Crystal record: BaSrCaPbSe4 (P2/m)

This crystal was derived from Sr2CaPbSe4 (P2/m) by replacing 50% of the Sr by Ba in an ordered pattern.

How was it computed?
Structure relaxed by r2SCAN in the program VASP. Relaxed separately: the hybrid HSE06 (VASP) and PBEsol (VASP).

Computing times, on virtual CPUs of a shared Intel Xeon server
Method | k-points | One run
r2SCAN (VASP) | 4×6×4 | not given
r2SCAN (GPAW) | 4×6×4 | 6.9 min on 8 CPUs
PBEsol (VASP) | 4×6×4 | not given
mBJ (VASP) | 4×6×4 | not given
HLE17 (VASP) | 4×6×4 | not given
HSE06 (VASP) | 2×4×2 | not given
One run is the wall time to compute the 8-atom cell from scratch, at fixed geometry with those k-points, plus any analysis of its bands, orbitals and charges, which differs between methods. Semilocal runs correct the energies, forces and stresses of HSE06 (VASP) for a coarse k-mesh, and a single run's time leaves them out.

Spin-orbit coupling is left out of the properties listed below, though the crystal holds Pb. The HSE06 k-mesh is coarse, which can put its gap about 0.05 eV off.

Where are the atoms?
The crystal is monoclinic, P2/m (No. 10), with a = 7.678 Å, b = 4.442 Å, c = 7.705 Å, β = 109.5°. Its sites are Ca 1e (1/2, 1/2, 0); Se 2m (0.737, 0, 0.246), 2n (0.264, 1/2, 0.254); Ba 1a (0, 0, 0); Sr 1f (0, 1/2, 1/2); Pb 1g (1/2, 0, 1/2).

What does the calculation predict?
Property | r2SCAN | HSE06 | PBEsol
Band gap (eV) | 2.42 | 2.81 | 1.86
Formation energy (eV/atom) | −1.902 | −1.811 | −1.646
Volume per atom (Å³) | 30.97 | 30.84 | 29.84
Bulk modulus (GPa) | 46 | n/a | 47
Shear modulus (GPa) | 28 | n/a | 27
Debye temperature from elasticity (K) | 240 | n/a | 237

In r2SCAN the gap is indirect; the valence edge is mainly Se p and Pb s; the conduction edge is mainly Ca d, Sr d and Ba d. The hybrid DD-r2SCANH in the program VASP has no result, as it needs a permittivity, and no sound one was reached.

What is known of its stability?
At 0 K, the machine-learned potential MACE-MPA-0 finds no imaginary vibration in a supercell of 16 atoms. Its r2SCAN energy of mixing from Sr2CaPbSe4 and Ba2CaPbSe4 in the P2/m structure is +16 meV/atom.